Relaxed structures: Ba3VO6

The amount of Cs in Ba3VO6 was varied, by putting it in place of one Ba atom (7-fold site) in cells of 40 and 20 atoms. In each cell the atoms and the lattice relaxed.

Ba3VO6 (Cmc21), spin-polarized, relaxed in PBEsol:
{"group": "Cmc2_1", "cell": {"a": 10.279, "b": 12.97, "c": 5.738}, "sites": [["Ba", "4a", 0, 0.108, 0.5027], ["Ba", "8b", 0.1948, 0.3912, 0.5294], ["O", "4a", 0, 0.2963, 0.7733], ["O", "4a", 0, 0.4303, 0.1731], ["O", "8b", 0.1336, 0.2474, 0.1949], ["O", "8b", 0.1598, 0.0068, 0.7683], ["V", "4a", 0, 0.3057, 0.0732]]}

Ba3VO6 (Cmc21), spin-polarized, relaxed in r2SCAN+D3(BJ):
{"group": "Cmc2_1", "cell": {"a": 10.386, "b": 13.031, "c": 5.759}, "sites": [["Ba", "4a", 0, 0.1086, 0.5044], ["Ba", "8b", 0.1934, 0.391, 0.5322], ["O", "4a", 0, 0.2948, 0.7737], ["O", "4a", 0, 0.4306, 0.1662], ["O", "8b", 0.1324, 0.2483, 0.1933], ["O", "8b", 0.1609, 0.0073, 0.7701], ["V", "4a", 0, 0.3058, 0.0719]]}

Cs substituting for Ba (7-fold site) in Ba3VO6 (Cmc21), 8.33% Cs, spin-polarized, relaxed in r2SCAN:
40
Lattice="5.2561 -6.7074 -5.7689 -5.2561 -6.7074 -5.7689 5.2561 6.6596 -5.7134" pbc="T T T"
Cs 5.256 -5.293 -14.238
O 5.256 -2.544 -12.71
O 3.394 -6.92 -12.477
Ba 2.033 -5.156 -11.342
V 0 -9.251 -11.113
V 5.256 -2.618 -10.993
O 0 -7.637 -10.528
O 1.397 -9.985 -10.444
O 3.883 -3.442 -10.354
O 6.629 -3.442 -10.354
O 5.256 -1.069 -10.282
O 1.846 -0.331 -10.194
O 8.667 -0.331 -10.194
O 3.577 -6.822 -10.107
O 0 -4.023 -9.963
Ba 5.256 -5.363 -8.649
Ba -2.033 -8.097 -8.479
Ba 2.033 -8.097 -8.479
Ba 3.209 -1.531 -8.426
Ba 7.303 -1.531 -8.426
V 0 -4.125 -8.243
V 5.256 2.594 -8.223
O 0 -5.731 -7.654
O -1.379 -3.354 -7.577
O 1.379 -3.354 -7.577
O 5.256 1.022 -7.567
O 3.87 3.387 -7.584
O 6.642 3.387 -7.584
O 5.256 -2.708 -7.075
O -3.576 -6.606 -7.04
O 3.576 -6.606 -7.04
O 1.862 -0.213 -6.708
Ba 5.256 5.171 -5.765
Ba 0 -1.628 -5.676
Ba -2.112 -5.126 -5.602
Ba 2.112 -5.126 -5.602
Ba 3.223 1.551 -5.573
O 3.859 -3.278 -4.675
O 1.679 -0.115 -4.338
O 0 -4.05 -4.232

Cs substituting for Ba (7-fold site) in Ba3VO6 (Cmc21), 8.33% Cs, spin-polarized, relaxed in PBEsol:
40
Lattice="5.2219 -6.6879 -5.6938 -5.2219 -6.6879 -5.6938 5.2219 6.6213 -5.6169" pbc="T T T"
Cs 5.222 -5.331 -14.072
O 5.222 -2.585 -12.547
O 3.366 -6.911 -12.314
Ba 2.024 -5.158 -11.192
V 0 -9.221 -10.944
V 5.222 -2.659 -10.829
O 1.395 -9.968 -10.282
O 0 -7.624 -10.314
O 3.851 -3.483 -10.184
O 6.593 -3.483 -10.184
O 5.222 -1.115 -10.115
O 1.867 -0.362 -10.11
O 8.576 -0.362 -10.11
O 3.553 -6.813 -9.96
O 0 -4.045 -9.842
Ba 5.222 -5.379 -8.561
Ba -2.02 -8.089 -8.361
Ba 2.02 -8.089 -8.361
Ba 3.172 -1.532 -8.331
Ba 7.272 -1.532 -8.331
V 0 -4.111 -8.12
V 5.222 2.594 -8.089
O 0 -5.699 -7.486
O -1.378 -3.326 -7.468
O 1.378 -3.326 -7.468
O 3.836 3.386 -7.45
O 6.608 3.386 -7.45
O 5.222 1.028 -7.422
O 5.222 -2.657 -6.98
O -3.568 -6.58 -6.93
O 3.568 -6.58 -6.93
O 1.856 -0.223 -6.62
Ba 5.222 5.127 -5.657
Ba 0 -1.613 -5.609
Ba -2.099 -5.084 -5.528
Ba 2.099 -5.084 -5.528
Ba 3.197 1.53 -5.498
O 3.827 -3.28 -4.588
O 1.669 -0.125 -4.267
O 0 -4.024 -4.196

Cs substituting for Ba (7-fold site) in Ba3VO6 (Cmc21), 8.33% Cs, spin-polarized, relaxed in r2SCAN+D3(BJ):
40
Lattice="5.2256 -6.6522 -5.7719 -5.2256 -6.6522 -5.7719 5.2256 6.6005 -5.7114" pbc="T T T"
Cs 5.226 -5.252 -14.233
O 5.226 -2.529 -12.713
O 3.379 -6.867 -12.46
Ba 2.025 -5.1 -11.338
V 0 -9.181 -11.127
V 5.226 -2.57 -10.996
O 0 -7.562 -10.557
O 1.395 -9.908 -10.453
O 3.855 -3.387 -10.346
O 6.596 -3.387 -10.346
O 5.226 -1.009 -10.311
O 1.822 -0.335 -10.176
O 8.63 -0.335 -10.176
O 3.572 -6.762 -10.113
O 0 -3.982 -9.97
Ba 5.226 -5.297 -8.625
Ba -2.016 -8.028 -8.489
Ba 2.016 -8.028 -8.489
Ba 3.198 -1.498 -8.413
Ba 7.253 -1.498 -8.413
V 0 -4.101 -8.253
V 5.226 2.548 -8.225
O 0 -5.714 -7.683
O -1.378 -3.337 -7.581
O 1.378 -3.337 -7.581
O 5.226 0.973 -7.575
O 3.84 3.341 -7.588
O 6.611 3.341 -7.588
O 5.226 -2.708 -7.085
O -3.551 -6.559 -7.049
O 3.551 -6.559 -7.049
O 1.846 -0.215 -6.689
Ba 5.226 5.12 -5.768
Ba 0 -1.641 -5.669
Ba -2.088 -5.109 -5.606
Ba 2.088 -5.109 -5.606
Ba 3.2 1.552 -5.566
O 3.83 -3.256 -4.681
O 1.654 -0.11 -4.341
O 0 -4.031 -4.233

Cs substituting for Ba (7-fold site) in Ba3VO6 (Cmc21), 16.7% Cs, spin-polarized, relaxed in r2SCAN:
20
Lattice="0 0.0095 -5.3972 5.446 6.98 -0.0151 5.446 -6.98 0.0151" pbc="T T T"
Ba 3.389 1.846 -5.281
Ba 7.503 1.846 -5.281
V 5.446 -2.702 -4.989
O 4.045 -3.504 -4.398
O 6.847 -3.504 -4.398
O 1.916 -0.177 -4.422
O 8.976 -0.177 -4.422
O 5.446 -1.164 -4.267
O 5.446 3.014 -4.187
Cs 5.446 -5.491 -2.612
Ba 3.333 -1.577 -2.531
Ba 7.559 -1.577 -2.531
V 5.446 2.856 -2.404
O 3.935 3.631 -1.81
O 6.957 3.631 -1.81
O 5.446 1.29 -1.604
O 5.446 -2.655 -1.315
O 2.184 -0.377 -0.481
O 8.708 -0.377 -0.481
Ba 5.446 5.272 -0.067

Cs substituting for Ba (7-fold site) in Ba3VO6 (Cmc21), 16.7% Cs, spin-polarized, relaxed in PBEsol:
20
Lattice="0 0.0204 -5.3571 5.3949 6.9288 -0.0291 5.3949 -6.9288 0.0291" pbc="T T T"
Ba 3.357 1.84 -5.241
Ba 7.433 1.84 -5.241
V 5.395 -2.675 -4.945
O 3.993 -3.481 -4.351
O 6.797 -3.481 -4.351
O 1.919 -0.181 -4.401
O 8.87 -0.181 -4.401
O 5.395 -1.144 -4.2
O 5.395 3.028 -4.151
Cs 5.395 -5.429 -2.625
Ba 3.304 -1.569 -2.518
Ba 7.486 -1.569 -2.518
V 5.395 2.854 -2.38
O 3.897 3.602 -1.786
O 6.892 3.602 -1.786
O 5.395 1.303 -1.572
O 5.395 -2.624 -1.313
O 2.176 -0.381 -0.492
O 8.614 -0.381 -0.492
Ba 5.395 5.252 -0.083

Cs substituting for Ba (7-fold site) in Ba3VO6 (Cmc21), 16.7% Cs, spin-polarized, relaxed in r2SCAN+D3(BJ):
20
Lattice="0 0.0093 -5.366 5.43 6.9118 -0.0147 5.43 -6.9118 0.0147" pbc="T T T"
Ba 3.371 1.832 -5.256
Ba 7.489 1.832 -5.256
V 5.43 -2.664 -4.962
O 4.031 -3.46 -4.362
O 6.829 -3.46 -4.362
O 1.872 -0.144 -4.374
O 8.988 -0.144 -4.374
O 5.43 -1.117 -4.259
O 5.43 2.976 -4.19
Cs 5.43 -5.441 -2.578
Ba 3.331 -1.537 -2.516
Ba 7.529 -1.537 -2.516
V 5.43 2.81 -2.409
O 3.918 3.587 -1.825
O 6.941 3.587 -1.825
O 5.43 1.24 -1.622
O 5.43 -2.642 -1.319
O 2.216 -0.419 -0.433
O 8.644 -0.419 -0.433
Ba 5.43 5.221 -0.078

Cs substituting for Ba (7-fold site) in Ba3VO6 (Cmc21), 16.7% Cs, spin-polarized, relaxed in HSE06:
20
Lattice="0 -0.0192 -5.4097 5.4361 7.0507 0.0222 5.4361 -7.0507 -0.0222" pbc="T T T"
Ba 3.383 1.839 -5.293
Ba 7.489 1.839 -5.293
V 5.436 -2.798 -4.988
O 2.004 -0.281 -4.508
O 8.868 -0.281 -4.508
O 4.042 -3.599 -4.413
O 6.83 -3.599 -4.413
O 5.436 -1.285 -4.248
O 5.436 3.001 -4.145
Cs 5.436 -5.591 -2.652
Ba 3.317 -1.647 -2.548
Ba 7.555 -1.647 -2.548
V 5.436 2.906 -2.37
O 3.951 3.715 -1.748
O 6.921 3.715 -1.748
O 5.436 1.361 -1.562
O 5.436 -2.684 -1.288
O 2.071 -0.253 -0.571
O 8.801 -0.253 -0.571
Ba 5.436 5.331 -0.013
